Relaxed structures: LaTiO3

Films of LaTiO3 with (001) faces were cut to different thicknesses. Each has the bulk's composition, and bare surfaces. The in-plane lattice was held at the bulk's, and all atoms relaxed.

The (001) surface of LaTiO3 (Pnma), 5.5 Å film, relaxed in PBEsol (Quantum ESPRESSO):
20
Lattice="5.5823 0 0 0 7.8338 0 0 0 18.0823" pbc="T T F"
O 1.695 0.084 6.765
O 1.695 3.833 6.765
La 2.806 5.875 7.349
O 5.447 5.875 7.38
La 2.899 1.958 7.647
Ti 0.124 3.974 7.756
Ti 0.124 7.777 7.756
O 5.446 1.958 7.954
O 3.838 4.123 8.662
O 3.838 7.628 8.662
O 1.047 4.123 9.42
O 1.047 7.628 9.42
O 2.654 1.958 10.128
Ti 2.915 3.974 10.326
Ti 2.915 7.777 10.326
La 0.108 1.958 10.436
La 0.015 5.875 10.734
O 2.656 5.875 10.703
O 4.486 0.084 11.318
O 4.486 3.833 11.318

The (001) surface of LaTiO3 (Pnma), 8.3 Å film, relaxed in PBEsol (Quantum ESPRESSO):
30
Lattice="5.5823 0 0 0 7.8338 0 0 0 20.835" pbc="T T F"
O 1.815 0.081 6.755
O 1.815 3.836 6.755
La 2.987 5.875 7.334
O 5.549 5.875 7.435
La 3.031 1.958 7.652
Ti 0.23 3.94 7.683
Ti 0.23 7.811 7.683
O 5.495 1.958 7.877
O 3.952 4.206 8.805
O 3.952 7.544 8.805
O 1.109 4.075 9.378
O 1.109 7.676 9.378
O 2.78 1.958 10.059
La 5.356 5.875 10.334
Ti 2.791 0 10.417
Ti 2.791 3.917 10.417
La 0.226 1.958 10.501
O 2.802 5.875 10.775
O 4.474 0.158 11.457
O 4.474 3.759 11.457
O 1.63 0.29 12.03
O 1.63 3.627 12.03
O 0.087 5.875 12.958
Ti 5.352 0.023 13.152
Ti 5.352 3.894 13.152
La 2.552 5.875 13.183
O 0.033 1.958 13.4
La 2.595 1.958 13.501
O 3.768 3.998 14.08
O 3.768 7.753 14.08

The (001) surface of LaTiO3 (Pnma), 11.0 Å film, relaxed in PBEsol (Quantum ESPRESSO):
40
Lattice="5.5823 0 0 0 7.8338 0 0 0 23.5877" pbc="T T F"
O 1.775 0.071 6.767
O 1.775 3.846 6.767
La 2.916 5.875 7.388
O 5.466 5.875 7.413
La 2.976 1.958 7.626
Ti 0.164 3.951 7.672
Ti 0.164 7.8 7.672
O 5.458 1.958 7.868
O 3.945 4.177 8.848
O 3.945 7.573 8.848
O 1.062 4.102 9.371
O 1.062 7.649 9.371
O 2.686 1.958 10.062
Ti 2.741 0.002 10.397
La 0.137 1.958 10.404
Ti 2.741 3.915 10.397
La 5.307 5.875 10.354
O 2.781 5.875 10.77
O 4.361 0.272 11.569
O 4.361 3.645 11.569
O 1.57 0.272 12.019
O 1.57 3.645 12.019
O 5.572 5.875 12.818
Ti 5.532 0.002 13.191
La 2.928 1.958 13.184
Ti 5.532 3.915 13.191
La 2.516 5.875 13.234
O 5.477 1.958 13.525
O 3.854 4.102 14.216
O 3.854 7.649 14.216
O 1.154 4.177 14.74
O 1.154 7.573 14.74
O 2.667 1.958 15.72
Ti 2.955 3.951 15.916
Ti 2.955 7.8 15.916
La 0.185 1.958 15.962
La 0.125 5.875 16.199
O 2.675 5.875 16.174
O 4.566 0.071 16.821
O 4.566 3.846 16.821
